Relaxed structures: SrCa2Zn2

The outermost plane of Ca on both faces of a (100) film of SrCa2Zn2 was replaced by Li, Mg or Ba. The film has 20 atoms in its cell. They relaxed, at the in-plane lattice that an earlier step gave it.

A (100) film of SrCa2Zn2, about 9 Å thick (on the ordered crystal's own axes), relaxed in PBEsol:
20
Lattice="4.2285 0 0 0 16.2729 0 0 0 19.5686" pbc="T T F"
Sr 0.007 8.136 6.301
Ca 2.122 2.751 6.497
Ca 2.122 13.522 6.497
Zn 0.007 4.963 6.683
Zn 0.007 11.31 6.683
Sr 0.007 0 8.538
Zn 0.007 3.335 8.693
Zn 0.007 12.938 8.693
Ca 2.122 5.758 8.762
Ca 2.122 10.515 8.762
Ca 2.122 2.379 10.807
Ca 2.122 13.894 10.807
Zn 0.007 4.802 10.875
Zn 0.007 11.471 10.875
Sr 0.007 8.136 11.031
Zn 0.007 3.174 12.886
Zn 0.007 13.099 12.886
Ca 2.122 5.385 13.072
Ca 2.122 10.888 13.072
Sr 0.007 0 13.268

A (100) film of SrCa2Zn2, about 9 Å thick (on the ordered crystal's own axes), relaxed in r2SCAN:
20
Lattice="4.2285 0 0 0 16.2729 0 0 0 19.5686" pbc="T T F"
Sr 0.007 8.136 6.05
Ca 2.122 2.979 6.336
Ca 2.122 13.294 6.336
Zn 0.007 5.083 6.739
Zn 0.007 11.189 6.739
Sr 0.007 0 8.171
Zn 0.007 3.388 8.65
Zn 0.007 12.885 8.65
Ca 2.122 5.901 8.844
Ca 2.122 10.372 8.844
Ca 2.122 2.235 10.725
Ca 2.122 14.038 10.725
Zn 0.007 4.749 10.918
Zn 0.007 11.524 10.918
Sr 0.007 8.136 11.398
Zn 0.007 3.053 12.83
Zn 0.007 13.22 12.83
Ca 2.122 5.158 13.233
Ca 2.122 11.115 13.233
Sr 0.007 0 13.519

A (100) film of SrCa2Zn2, about 9 Å thick (on the ordered crystal's own axes), with Li for the outermost Ca, relaxed in PBEsol:
20
Lattice="4.2285 0 0 0 16.2729 0 0 0 19.9649" pbc="T T F"
Sr 0.007 8.136 6.515
Zn 0.007 5.006 7.077
Zn 0.007 11.267 7.077
Li 2.122 3.105 7.214
Li 2.122 13.167 7.214
Sr 0.007 0 8.409
Zn 0.007 3.318 8.913
Zn 0.007 12.955 8.913
Ca 2.122 5.875 9.096
Ca 2.122 10.398 9.096
Ca 2.122 2.262 10.869
Ca 2.122 14.011 10.869
Zn 0.007 4.819 11.052
Zn 0.007 11.454 11.052
Sr 0.007 8.136 11.556
Li 2.122 5.031 12.751
Li 2.122 11.242 12.751
Zn 0.007 3.131 12.888
Zn 0.007 13.142 12.888
Sr 0.007 0 13.45

A (100) film of SrCa2Zn2, about 9 Å thick (on the ordered crystal's own axes), with Li for the outermost Ca, relaxed in r2SCAN:
20
Lattice="4.2285 0 0 0 16.2729 0 0 0 19.9649" pbc="T T F"
Sr 0.007 8.136 6.375
Zn 0.007 5.014 7.049
Zn 0.007 11.258 7.049
Li 2.122 3.132 7.175
Li 2.122 13.14 7.175
Sr 0.007 0 8.299
Zn 0.007 3.332 8.892
Zn 0.007 12.941 8.892
Ca 2.122 5.91 9.091
Ca 2.122 10.363 9.091
Ca 2.122 2.227 10.874
Ca 2.122 14.046 10.874
Zn 0.007 4.804 11.072
Zn 0.007 11.469 11.072
Sr 0.007 8.136 11.666
Li 2.122 5.004 12.79
Li 2.122 11.269 12.79
Zn 0.007 3.122 12.916
Zn 0.007 13.151 12.916
Sr 0.007 0 13.59

A (100) film of SrCa2Zn2, about 9 Å thick (on the ordered crystal's own axes), with Mg for the outermost Ca, relaxed in PBEsol:
20
Lattice="4.2285 0 0 0 16.2729 0 0 0 19.9649" pbc="T T F"
Sr 0.007 8.136 6.418
Zn 0.007 4.988 7.103
Zn 0.007 11.285 7.103
Mg 2.122 3.062 7.291
Mg 2.122 13.211 7.291
Sr 0.007 0 8.166
Zn 0.007 3.276 9.018
Zn 0.007 12.997 9.018
Ca 2.122 5.996 9.087
Ca 2.122 10.277 9.087
Ca 2.122 2.14 10.878
Zn 0.007 4.86 10.947
Zn 0.007 11.413 10.947
Ca 2.122 14.133 10.878
Sr 0.007 8.136 11.799
Mg 2.122 5.075 12.674
Mg 2.122 11.198 12.674
Zn 0.007 3.149 12.862
Zn 0.007 13.124 12.862
Sr 0.007 0 13.547

A (100) film of SrCa2Zn2, about 9 Å thick (on the ordered crystal's own axes), with Mg for the outermost Ca, relaxed in r2SCAN:
20
Lattice="4.2285 0 0 0 16.2729 0 0 0 19.9649" pbc="T T F"
Sr 0.007 8.136 6.279
Zn 0.007 4.992 7.061
Zn 0.007 11.281 7.061
Mg 2.122 3.082 7.258
Mg 2.122 13.191 7.258
Sr 0.007 0 8.055
Zn 0.007 3.304 8.988
Zn 0.007 12.968 8.988
Ca 2.122 6.011 9.083
Ca 2.122 10.262 9.083
Ca 2.122 2.125 10.882
Ca 2.122 14.148 10.882
Zn 0.007 4.832 10.977
Zn 0.007 11.441 10.977
Sr 0.007 8.136 11.91
Mg 2.122 5.055 12.707
Mg 2.122 11.218 12.707
Zn 0.007 3.145 12.903
Zn 0.007 13.128 12.903
Sr 0.007 0 13.686

A (100) film of SrCa2Zn2, about 9 Å thick (on the ordered crystal's own axes), with Ba for the outermost Ca, relaxed in PBEsol:
20
Lattice="4.2285 0 0 0 16.2729 0 0 0 19.9649" pbc="T T F"
Ba 2.122 2.569 6.251
Ba 2.122 13.704 6.251
Sr 0.007 8.136 6.512
Zn 0.007 4.984 6.836
Zn 0.007 11.289 6.836
Sr 0.007 0 8.875
Zn 0.007 3.337 8.854
Ca 2.122 5.684 8.932
Ca 2.122 10.589 8.932
Zn 0.007 12.935 8.854
Ca 2.122 2.453 11.033
Ca 2.122 13.82 11.033
Zn 0.007 4.799 11.111
Sr 0.007 8.136 11.09
Zn 0.007 11.474 11.111
Zn 0.007 3.152 13.129
Zn 0.007 13.121 13.129
Sr 0.007 0 13.452
Ba 2.122 5.567 13.714
Ba 2.122 10.706 13.714

A (100) film of SrCa2Zn2, about 9 Å thick (on the ordered crystal's own axes), with Ba for the outermost Ca, relaxed in r2SCAN:
20
Lattice="4.2285 0 0 0 16.2729 0 0 0 19.9649" pbc="T T F"
Ba 2.122 2.616 6.091
Ba 2.122 13.657 6.091
Sr 0.007 8.136 6.364
Zn 0.007 5.005 6.811
Zn 0.007 11.268 6.811
Sr 0.007 0 8.775
Zn 0.007 3.374 8.826
Zn 0.007 12.899 8.826
Ca 2.122 5.719 8.931
Ca 2.122 10.553 8.931
Ca 2.122 2.417 11.034
Ca 2.122 13.856 11.034
Zn 0.007 4.762 11.139
Zn 0.007 11.511 11.139
Sr 0.007 8.136 11.19
Zn 0.007 3.132 13.154
Zn 0.007 13.141 13.154
Sr 0.007 0 13.601
Ba 2.122 5.52 13.874
Ba 2.122 10.753 13.874
